Relaxed structures from a DFT study of Ba on In's site in In2O3 (Ia-3)

They can include metastable forms and reference structures, such as a clean host or a free molecule. Learned potentials proposed many of the starting structures, and made any amorphous part.

A periodic cell (BaIn31O48, charge +3, net moment 2 μB), relaxed in HSE06:
80
Lattice="0 0 -10.1568 0 10.1568 0 10.1568 0 0" pbc="T T T"
In 5.138 5.086 -10.155
In 7.595 7.252 -10.152
In 7.494 2.307 -10.09
In 0.004 5.004 -10.149
In 2.789 7.757 -9.889
Ba 0.571 0.562 -9.528
O 3.518 1.282 -9.214
O 6.477 3.807 -9.153
O 1.461 6.253 -9.19
O 8.589 8.887 -9.041
O 0.969 3.506 -8.854
O 8.832 6.053 -8.768
O 6.067 6.506 -8.802
O 4.277 8.746 -8.751
O 6.253 1.009 -8.74
O 3.757 4.104 -8.739
O 8.804 1.724 -8.608
O 1.597 8.784 -8.502
In 5.019 2.561 -7.933
In 0.06 7.473 -7.923
In 2.22 5.008 -7.588
In 7.265 5.086 -7.6
In 7.793 0.166 -7.528
In 2.998 10.075 -7.518
In 10.075 2.647 -7.17
In 5.102 7.572 -7.218
O 1.296 0.93 -6.65
O 9.142 8.737 -6.599
O 3.731 6.03 -6.492
O 6.391 9.194 -6.468
O 4.1 1.406 -6.409
O 6.039 3.638 -6.414
O 8.785 4.187 -6.449
O 0.994 6.47 -6.366
O 8.732 1.362 -5.97
O 1.414 3.733 -6.046
O 6.486 6.394 -6.046
O 3.664 8.782 -5.949
In 0.004 10.145 -5.162
In 2.566 2.209 -5.138
In 7.6 2.903 -5.064
In 0.002 5.102 -5.069
In 5.072 5.052 -5.08
In 7.579 7.929 -5.146
In 5.089 10.149 -5.063
In 2.543 7.249 -5.038
O 6.514 1.327 -4.111
O 3.654 3.722 -4.11
O 8.674 6.395 -4.128
O 0.988 1.417 -3.894
O 1.374 8.795 -3.931
O 8.743 9.167 -3.857
O 9.214 3.684 -3.753
O 3.819 0.99 -3.671
O 6.436 4.102 -3.657
O 4.114 6.48 -3.726
O 5.995 8.675 -3.742
O 1.329 6.06 -3.64
In 10.029 7.567 -2.995
In 5.128 2.548 -2.897
In 7.194 10.055 -2.652
In 2.294 0.079 -2.65
In 2.934 5.096 -2.567
In 7.971 5.046 -2.541
In 0.254 2.722 -2.372
In 5.075 7.58 -2.191
O 9.135 0.274 -1.525
O 9.954 9.424 -1.498
O 6.227 1.384 -1.373
O 4.22 3.674 -1.362
O 1.412 4.233 -1.413
O 6.483 6.041 -1.423
O 1.671 1.564 -1.327
O 9.249 6.521 -1.332
O 3.512 9.104 -1.325
O 8.825 3.539 -1.054
O 3.737 6.389 -0.955
O 6.464 8.809 -0.979
In 2.658 2.981 -0.062
In 5.037 0.014 -0.016

A periodic cell (BaIn31O48, charge +2, net moment 3 μB), relaxed in HSE06:
80
Lattice="0 0 -10.1568 0 10.1568 0 10.1568 0 0" pbc="T T T"
In 5.137 10.148 -10.154
In 7.558 7.23 -10.094
O 3.628 1.306 -9.21
O 6.438 3.757 -9.196
O 1.416 6.51 -9.134
O 0.948 3.63 -8.853
O 9.016 1.717 -8.846
O 5.998 6.474 -8.793
O 8.485 8.648 -8.817
O 4.081 8.735 -8.816
O 6.509 1.025 -8.742
O 3.716 4.106 -8.727
O 8.798 5.959 -8.724
O 1.311 9.017 -8.442
In 5.071 2.55 -7.963
In 9.983 7.498 -7.784
In 2.195 5.072 -7.609
In 7.242 5.058 -7.601
In 2.944 10.155 -7.563
In 7.863 10.121 -7.474
In 5.072 7.59 -7.254
In 10.155 2.596 -7.215
O 1.305 0.949 -6.529
O 8.798 4.118 -6.486
O 3.73 6.035 -6.504
O 6.357 9.158 -6.458
O 4.106 1.432 -6.442
O 6.034 3.655 -6.428
O 0.962 6.439 -6.402
O 9.155 8.726 -6.25
O 8.734 1.343 -6.078
O 1.431 3.717 -6.053
O 6.51 6.415 -6.031
O 3.672 8.799 -6.041
In 2.549 2.196 -5.087
In 7.59 2.905 -5.086
In 5.082 5.083 -5.076
In 10.153 5.07 -5.081
In 2.557 7.243 -5.101
In 5.077 10.154 -5.089
In 10.147 0.005 -5.021
In 7.599 7.942 -5.007
O 6.474 1.366 -4.16
O 1.434 8.799 -4.2
O 3.654 3.731 -4.124
O 8.75 6.429 -4.082
O 9.157 3.701 -3.801
O 3.756 0.964 -3.72
O 1.365 5.999 -3.685
O 4.127 6.51 -3.744
O 6.076 8.751 -3.729
O 1.024 1.416 -3.649
O 6.414 4.128 -3.649
O 8.88 9.212 -3.512
In 5.058 2.558 -2.916
In 0.064 7.559 -2.929
In 2.374 9.984 -2.661
In 7.229 0.065 -2.6
In 2.904 5.073 -2.568
In 7.941 5.152 -2.559
In 10.12 2.685 -2.295
In 5.151 7.6 -2.217
O 8.647 1.342 -1.672
O 1.341 8.486 -1.511
O 5.958 1.435 -1.361
O 4.117 3.673 -1.36
O 1.342 4.081 -1.424
O 6.428 6.077 -1.408
O 3.908 9.156 -1.433
O 9.211 6.647 -1.278
O 1.717 1.312 -1.142
O 8.725 3.909 -1.003
O 3.699 6.358 -1.001
O 6.646 8.881 -0.947
Ba 9.831 9.831 -0.328
In 7.497 2.375 -0.175
In 2.595 2.945 -0.003
In 0.004 5.138 -0.011
In 5.069 5.078 -0.005
In 2.684 7.864 -0.038

A periodic cell (BaIn31O48, charge +1, net moment 2 μB), relaxed in HSE06:
80
Lattice="0 0 -10.1568 0 10.1568 0 10.1568 0 0" pbc="T T T"
In 7.581 7.253 -10.123
O 3.663 1.307 -9.185
O 6.435 3.749 -9.209
O 1.424 6.479 -9.141
O 8.522 8.677 -8.879
O 8.895 1.828 -8.778
O 0.946 3.612 -8.85
O 3.705 4.094 -8.755
O 6.019 6.473 -8.798
O 4.091 8.714 -8.827
O 6.469 1.001 -8.742
O 8.796 5.948 -8.733
O 1.382 8.897 -8.332
In 5.066 2.546 -7.972
In 9.972 7.47 -7.797
In 7.246 5.043 -7.609
In 2.197 5.063 -7.624
In 2.985 10.145 -7.569
In 7.837 10.104 -7.496
In 5.071 7.577 -7.259
In 10.149 2.615 -7.205
O 1.292 0.93 -6.666
O 8.798 4.128 -6.454
O 3.725 6.033 -6.505
O 4.115 1.426 -6.421
O 6.04 3.645 -6.434
O 0.955 6.426 -6.396
O 6.351 9.146 -6.45
O 9.137 8.703 -6.287
O 8.719 1.329 -6.102
O 1.44 3.721 -6.059
O 6.51 6.406 -6.035
O 3.68 8.794 -6.032
In 2.547 2.187 -5.11
In 7.612 2.888 -5.069
In 5.085 5.075 -5.078
In 2.544 7.26 -5.089
In 0 10.139 -5.083
In 5.073 10.141 -5.055
In 0.01 5.065 -5.044
In 7.602 7.929 -5.001
O 1.439 8.816 -4.16
O 6.489 1.349 -4.143
O 3.654 3.732 -4.137
O 8.753 6.418 -4.073
O 0.973 1.427 -3.861
O 9.194 3.67 -3.759
O 3.746 0.969 -3.704
O 6.429 4.113 -3.657
O 1.367 6.04 -3.675
O 4.132 6.506 -3.747
O 6.074 8.744 -3.719
O 8.856 9.188 -3.578
In 5.057 2.55 -2.926
In 0.047 7.6 -2.889
In 7.273 0.037 -2.573
In 2.906 5.082 -2.569
In 2.277 10.114 -2.598
In 7.967 5.118 -2.544
In 0.07 2.597 -2.28
In 5.131 7.612 -2.209
O 8.688 1.251 -1.619
O 5.958 1.423 -1.372
O 4.131 3.676 -1.375
O 1.353 4.184 -1.42
O 6.432 6.065 -1.418
O 1.238 8.56 -1.435
O 3.841 9.174 -1.444
O 9.194 6.602 -1.293
O 1.615 1.46 -1.225
O 8.744 3.854 -1.007
O 3.708 6.382 -1.001
O 6.581 8.853 -0.959
In 7.487 2.359 -0.206
In 2.579 2.892 -0.055
In 2.653 7.871 -0.051
In 0.007 5.112 -0.024
In 5.07 5.077 -0.012
In 5.107 10.144 -0.013
Ba 10.108 10.128 -0.021

A periodic cell (BaIn31O48, net moment 1 μB), relaxed in HSE06:
80
Lattice="0 0 -10.1568 0 10.1568 0 10.1568 0 0" pbc="T T T"
Ba 0.041 0.098 -10.079
In 5.065 5.105 -10.145
In 7.608 7.27 -10.11
In 2.591 7.892 -10.092
In 5.112 10.14 -10.146
O 3.667 1.314 -9.182
O 6.432 3.756 -9.208
O 1.429 6.31 -9.169
O 0.932 3.503 -8.854
O 8.563 8.72 -8.92
O 6.048 6.471 -8.78
O 4.204 8.729 -8.797
O 6.479 1.009 -8.727
O 8.858 1.885 -8.747
O 3.712 4.088 -8.74
O 8.82 5.99 -8.712
O 1.493 8.905 -8.509
In 5.068 2.533 -7.961
In 10.12 7.552 -7.879
In 2.2 5.049 -7.618
In 7.27 5.057 -7.608
In 2.925 10.11 -7.582
In 7.864 10.102 -7.507
In 10.155 2.605 -7.166
In 5.091 7.585 -7.243
O 1.313 0.976 -6.585
O 3.739 6.027 -6.496
O 4.113 1.404 -6.425
O 6.048 3.651 -6.429
O 8.806 4.135 -6.442
O 0.974 6.46 -6.396
O 6.385 9.154 -6.428
O 9.178 8.709 -6.319
O 8.709 1.332 -6.084
O 1.442 3.751 -6.045
O 6.517 6.409 -6.016
O 3.685 8.789 -6.018
In 2.544 2.179 -5.107
In 7.61 2.895 -5.059
In 5.085 5.078 -5.066
In 2.55 7.26 -5.081
In 0.012 10.142 -5.084
In 5.072 10.144 -5.055
In 0.007 5.102 -5.05
In 7.624 7.946 -5.01
O 1.444 8.817 -4.151
O 6.484 1.357 -4.13
O 3.652 3.732 -4.126
O 8.757 6.435 -4.067
O 0.96 1.433 -3.848
O 9.195 3.692 -3.757
O 3.744 0.965 -3.695
O 1.366 6.05 -3.665
O 4.129 6.506 -3.721
O 6.069 8.745 -3.708
O 6.43 4.121 -3.646
O 8.85 9.192 -3.598
In 5.046 2.554 -2.916
In 0.048 7.615 -2.863
In 7.278 0.034 -2.563
In 2.279 10.098 -2.582
In 2.901 5.106 -2.536
In 7.965 5.137 -2.533
In 0.067 2.599 -2.286
In 5.11 7.634 -2.173
O 8.69 1.25 -1.616
O 5.951 1.429 -1.363
O 4.137 3.704 -1.365
O 1.347 4.177 -1.424
O 6.425 6.08 -1.403
O 1.204 8.583 -1.416
O 3.821 9.181 -1.406
O 1.655 1.486 -1.26
O 9.188 6.583 -1.297
O 8.73 3.854 -1.006
O 3.688 6.423 -0.952
O 6.583 8.856 -0.957
In 7.483 2.357 -0.201
In 2.591 2.895 -0.049
In 10.155 5.075 0.001

A periodic cell (BaIn31O48, charge -1), relaxed in HSE06:
80
Lattice="0 0 -10.1568 0 10.1568 0 10.1568 0 0" pbc="T T T"
In 5.093 5.093 -10.155
In 10.154 5.07 -10.155
In 7.615 7.287 -10.116
In 2.587 7.882 -10.101
Ba 0.147 0.147 -10.01
O 3.567 1.311 -9.186
O 6.456 3.748 -9.192
O 1.426 6.317 -9.188
O 8.576 8.728 -8.951
O 0.971 3.568 -8.846
O 6.051 6.476 -8.79
O 4.19 8.718 -8.81
O 6.317 0.968 -8.731
O 3.736 4.1 -8.744
O 8.815 5.989 -8.714
O 8.868 1.676 -8.644
O 1.512 8.869 -8.481
In 5.043 2.527 -7.971
In 10.102 7.562 -7.888
In 7.881 0.057 -7.57
In 2.186 5.044 -7.63
In 7.26 5.057 -7.61
In 2.922 10.109 -7.576
In 5.109 7.611 -7.255
In 10.108 2.581 -7.234
O 1.311 0.971 -6.589
O 3.733 6.032 -6.506
O 6.419 9.197 -6.453
O 4.1 1.412 -6.421
O 6.031 3.651 -6.424
O 8.79 4.139 -6.45
O 0.965 6.456 -6.409
O 9.182 8.733 -6.342
O 1.412 3.737 -6.057
O 8.718 1.347 -5.966
O 6.51 6.428 -6.027
O 3.707 8.791 -6.018
In 5.093 0.002 -5.063
In 2.527 2.186 -5.113
In 0.002 5.094 -5.064
In 5.081 5.081 -5.076
In 2.547 7.261 -5.1
In 0.002 10.154 -5.087
In 7.61 2.902 -5.048
In 7.638 7.974 -5.039
O 1.442 8.815 -4.168
O 6.476 1.367 -4.106
O 3.651 3.733 -4.125
O 8.749 6.435 -4.081
O 0.968 1.426 -3.84
O 3.747 0.965 -3.701
O 9.196 3.704 -3.738
O 1.367 6.051 -3.681
O 4.13 6.51 -3.729
O 6.075 8.75 -3.722
O 6.428 4.13 -3.647
O 8.847 9.187 -3.595
In 5.056 2.547 -2.896
In 0.041 7.616 -2.87
In 2.268 10.102 -2.595
In 7.287 0.041 -2.541
In 2.902 5.109 -2.546
In 7.973 5.118 -2.519
In 0.056 2.587 -2.275
In 5.117 7.638 -2.183
O 8.728 1.206 -1.581
O 4.139 3.707 -1.366
O 1.347 4.191 -1.439
O 6.434 6.076 -1.407
O 1.206 8.576 -1.429
O 3.815 9.182 -1.424
O 5.989 1.443 -1.342
O 1.675 1.513 -1.288
O 9.187 6.562 -1.31
O 8.733 3.815 -0.975
O 3.703 6.419 -0.96
O 6.562 8.848 -0.97
In 7.562 2.269 -0.055
In 5.07 0.002 -0.003
In 2.581 2.923 -0.048

A periodic cell (BaIn31O48, charge +3, net moment 2 μB), relaxed in DD-RSH-CAM:
80
Lattice="0 0 -10.1568 0 10.1568 0 10.1568 0 0" pbc="T T T"
In 5.05 0.005 -10.153
In 5.13 5.071 -10.155
In 7.503 2.307 -10.075
In 0.015 5.024 -10.144
In 2.805 7.755 -9.876
Ba 0.565 0.558 -9.558
O 3.537 1.283 -9.202
O 1.462 6.27 -9.169
O 6.471 3.797 -9.149
O 8.538 8.869 -9.096
O 0.974 3.522 -8.858
O 8.832 6.089 -8.772
O 6.069 6.489 -8.809
O 6.269 1.007 -8.724
O 3.755 4.093 -8.741
O 4.272 8.743 -8.735
O 8.82 1.697 -8.607
O 1.597 8.8 -8.509
In 5.021 2.551 -7.929
In 0.072 7.498 -7.892
In 2.226 5.009 -7.592
In 7.268 5.09 -7.603
In 7.808 0.163 -7.504
In 2.985 10.077 -7.507
In 10.082 2.642 -7.183
In 5.109 7.572 -7.217
O 1.294 0.933 -6.633
O 9.151 8.757 -6.57
O 8.786 4.175 -6.457
O 3.736 6.031 -6.485
O 6.395 9.198 -6.458
O 4.092 1.401 -6.408
O 6.042 3.648 -6.42
O 1.004 6.46 -6.369
O 1.412 3.729 -6.062
O 6.487 6.405 -6.054
O 8.735 1.375 -5.964
O 3.667 8.775 -5.953
In 7.597 7.938 -5.158
In 2.562 2.213 -5.14
In 7.596 2.9 -5.067
In 0.006 5.095 -5.081
In 5.076 5.051 -5.083
In 5.083 10.146 -5.061
In 10.151 10.151 -5.143
In 2.548 7.244 -5.035
O 6.504 1.325 -4.104
O 3.666 3.72 -4.114
O 8.684 6.392 -4.144
O 1 1.43 -3.884
O 1.369 8.796 -3.907
O 9.222 3.694 -3.753
O 8.731 9.157 -3.839
O 3.816 0.995 -3.679
O 6.447 4.09 -3.669
O 1.332 6.059 -3.659
O 4.109 6.467 -3.716
O 5.984 8.681 -3.738
In 10.021 7.56 -3.012
In 5.131 2.546 -2.897
In 2.302 0.093 -2.649
In 7.978 5.04 -2.554
In 2.934 5.091 -2.572
In 7.176 10.044 -2.646
In 0.261 2.742 -2.369
In 5.066 7.578 -2.194
O 9.104 0.294 -1.544
O 9.919 9.457 -1.524
O 6.235 1.376 -1.358
O 4.21 3.674 -1.368
O 1.42 4.243 -1.409
O 6.475 6.014 -1.432
O 9.235 6.505 -1.357
O 1.677 1.581 -1.329
O 3.506 9.114 -1.308
O 8.831 3.551 -1.043
O 6.438 8.781 -0.985
O 3.746 6.392 -0.945
In 2.664 2.976 -0.06
In 7.574 7.212 -0.031

A periodic cell (BaIn31O48, charge +1, net moment 2 μB), relaxed in DD-RSH-CAM:
80
Lattice="0 0 -10.1568 0 10.1568 0 10.1568 0 0" pbc="T T T"
In 7.579 7.252 -10.125
O 3.661 1.312 -9.181
O 6.428 3.741 -9.213
O 1.421 6.478 -9.143
O 8.543 8.676 -8.886
O 8.9 1.849 -8.769
O 0.954 3.622 -8.837
O 3.707 4.095 -8.763
O 6.021 6.469 -8.795
O 4.065 8.713 -8.821
O 6.461 0.99 -8.748
O 8.789 5.947 -8.733
O 1.386 8.895 -8.299
In 5.069 2.54 -7.978
In 9.968 7.452 -7.799
In 3 0.004 -7.552
In 7.242 5.044 -7.607
In 2.199 5.069 -7.631
In 7.823 10.092 -7.504
In 5.067 7.577 -7.259
In 0.014 2.628 -7.185
O 1.309 0.948 -6.649
O 3.72 6.041 -6.5
O 4.125 1.427 -6.416
O 6.047 3.655 -6.446
O 8.798 4.125 -6.444
O 0.951 6.424 -6.398
O 6.351 9.142 -6.443
O 9.134 8.708 -6.297
O 8.72 1.33 -6.126
O 1.444 3.731 -6.048
O 6.501 6.41 -6.034
O 3.688 8.795 -6.029
In 2.547 2.191 -5.106
In 7.615 2.888 -5.073
In 5.086 5.077 -5.078
In 2.546 7.259 -5.086
In 0.001 10.139 -5.089
In 5.079 10.142 -5.053
In 0.011 5.071 -5.042
In 7.605 7.93 -5.004
O 1.433 8.814 -4.158
O 6.487 1.353 -4.14
O 3.668 3.727 -4.13
O 8.755 6.421 -4.066
O 0.97 1.422 -3.861
O 9.196 3.679 -3.757
O 3.741 0.967 -3.711
O 6.436 4.11 -3.669
O 1.372 6.045 -3.681
O 4.132 6.498 -3.744
O 6.08 8.747 -3.717
O 8.85 9.184 -3.588
In 5.056 2.551 -2.928
In 0.047 7.598 -2.889
In 7.272 0.037 -2.575
In 2.906 5.08 -2.569
In 2.28 10.116 -2.598
In 7.97 5.115 -2.542
In 0.059 2.596 -2.287
In 5.132 7.611 -2.21
O 8.675 1.251 -1.609
O 5.952 1.419 -1.377
O 4.126 3.68 -1.377
O 1.354 4.182 -1.418
O 6.437 6.068 -1.413
O 1.241 8.56 -1.441
O 3.837 9.165 -1.438
O 9.188 6.589 -1.298
O 1.604 1.468 -1.23
O 8.743 3.847 -1.008
O 3.72 6.378 -1.008
O 6.569 8.847 -0.96
In 7.471 2.357 -0.212
In 2.578 2.901 -0.054
In 2.651 7.852 -0.066
In 0.011 5.106 -0.02
In 5.072 5.076 -0.012
In 5.1 10.142 -0.008
Ba 10.112 10.126 -0.041

A periodic cell (BaIn31O48, net moment 1 μB), relaxed in DD-RSH-CAM:
80
Lattice="0 0 -10.1568 0 10.1568 0 10.1568 0 0" pbc="T T T"
Ba 0.01 0.02 -10.154
In 0.004 5.073 -10.15
In 5.065 5.097 -10.145
In 7.602 7.255 -10.108
In 2.595 7.892 -10.097
In 5.11 10.14 -10.141
O 3.672 1.319 -9.178
O 6.429 3.75 -9.206
O 1.427 6.318 -9.161
O 8.55 8.698 -8.9
O 8.899 1.883 -8.76
O 0.946 3.526 -8.843
O 6.046 6.46 -8.775
O 4.197 8.729 -8.792
O 6.479 1.001 -8.737
O 3.711 4.086 -8.747
O 8.817 5.99 -8.715
O 1.487 8.917 -8.527
In 5.072 2.524 -7.965
In 10.128 7.552 -7.874
In 2.208 5.055 -7.619
In 7.27 5.059 -7.605
In 2.921 10.109 -7.587
In 7.843 10.085 -7.503
In 0.028 2.618 -7.161
In 5.089 7.584 -7.241
O 1.329 0.985 -6.563
O 3.737 6.031 -6.483
O 4.111 1.396 -6.428
O 6.055 3.658 -6.439
O 8.809 4.13 -6.44
O 0.975 6.457 -6.397
O 6.382 9.146 -6.414
O 9.173 8.72 -6.319
O 8.72 1.341 -6.113
O 1.452 3.755 -6.042
O 6.51 6.415 -6.017
O 3.687 8.785 -6.022
In 2.55 2.179 -5.102
In 7.616 2.896 -5.065
In 0.011 5.101 -5.052
In 5.089 5.077 -5.066
In 2.554 7.26 -5.076
In 0.012 10.145 -5.083
In 5.068 10.143 -5.057
In 7.624 7.947 -5.008
O 1.439 8.815 -4.154
O 6.478 1.362 -4.139
O 3.669 3.725 -4.122
O 8.762 6.435 -4.067
O 0.966 1.428 -3.844
O 9.2 3.7 -3.756
O 3.744 0.964 -3.699
O 6.441 4.117 -3.657
O 1.374 6.047 -3.674
O 4.129 6.496 -3.712
O 6.069 8.751 -3.703
O 8.844 9.191 -3.602
In 5.051 2.554 -2.917
In 0.051 7.606 -2.876
In 7.265 0.036 -2.57
In 2.285 10.102 -2.58
In 2.904 5.105 -2.531
In 7.971 5.132 -2.529
In 0.066 2.601 -2.289
In 5.111 7.632 -2.169
O 8.67 1.266 -1.627
O 5.951 1.423 -1.371
O 4.132 3.705 -1.368
O 1.351 4.171 -1.419
O 6.43 6.079 -1.398
O 1.226 8.561 -1.446
O 3.826 9.177 -1.4
O 1.637 1.481 -1.252
O 9.186 6.575 -1.304
O 8.732 3.85 -1
O 6.579 8.85 -0.956
O 3.699 6.422 -0.946
In 7.466 2.358 -0.202
In 2.586 2.89 -0.044

A periodic cell (BaIn31O48, charge -1), relaxed in DD-RSH-CAM:
80
Lattice="0 0 -10.1568 0 10.1568 0 10.1568 0 0" pbc="T T T"
In 7.617 7.286 -10.115
In 2.588 7.877 -10.106
Ba 0.159 0.159 -9.998
O 3.572 1.315 -9.185
O 6.449 3.746 -9.189
O 1.422 6.315 -9.186
O 8.579 8.718 -8.946
O 0.972 3.573 -8.842
O 3.731 4.098 -8.751
O 6.052 6.47 -8.787
O 4.191 8.723 -8.807
O 6.315 0.971 -8.735
O 8.813 5.992 -8.718
O 8.86 1.673 -8.632
O 1.524 8.861 -8.484
In 5.044 2.528 -7.972
In 10.108 7.562 -7.887
In 7.877 0.051 -7.569
In 2.185 5.044 -7.629
In 7.261 5.058 -7.61
In 2.927 10.104 -7.574
In 5.109 7.61 -7.255
In 10.104 2.583 -7.23
O 1.315 0.972 -6.584
O 3.729 6.034 -6.498
O 4.098 1.405 -6.426
O 6.033 3.659 -6.428
O 8.786 4.137 -6.443
O 0.967 6.449 -6.411
O 6.42 9.195 -6.446
O 9.18 8.738 -6.343
O 1.405 3.731 -6.059
O 8.722 1.35 -5.966
O 6.502 6.431 -6.029
O 3.713 8.787 -6.02
In 5.092 0.001 -5.062
In 2.527 2.185 -5.113
In 0.001 5.095 -5.064
In 5.08 5.081 -5.076
In 2.546 7.262 -5.099
In 0 10.155 -5.085
In 7.61 2.902 -5.047
In 7.637 7.974 -5.04
O 1.439 8.813 -4.165
O 6.469 1.37 -4.104
O 3.658 3.729 -4.123
O 8.754 6.438 -4.08
O 0.97 1.422 -3.842
O 3.745 0.968 -3.708
O 9.194 3.711 -3.736
O 6.431 4.128 -3.655
O 1.37 6.053 -3.687
O 4.128 6.502 -3.726
O 6.076 8.755 -3.719
O 8.84 9.184 -3.604
In 5.058 2.547 -2.895
In 0.042 7.617 -2.871
In 2.269 10.109 -2.595
In 7.285 0.042 -2.54
In 2.902 5.11 -2.547
In 7.974 5.117 -2.52
In 0.05 2.588 -2.28
In 5.117 7.637 -2.183
O 8.718 1.211 -1.577
O 4.137 3.714 -1.371
O 1.35 4.191 -1.434
O 6.438 6.077 -1.402
O 1.21 8.58 -1.439
O 3.814 9.18 -1.419
O 5.992 1.439 -1.344
O 1.673 1.525 -1.296
O 9.184 6.554 -1.317
O 8.738 3.814 -0.977
O 3.711 6.421 -0.962
O 6.553 8.841 -0.973
In 2.583 2.928 -0.053
In 5.071 0.001 -0.002
In 7.562 2.27 -0.048
In 5.095 5.093 0.001
In 10.155 5.072 0.001
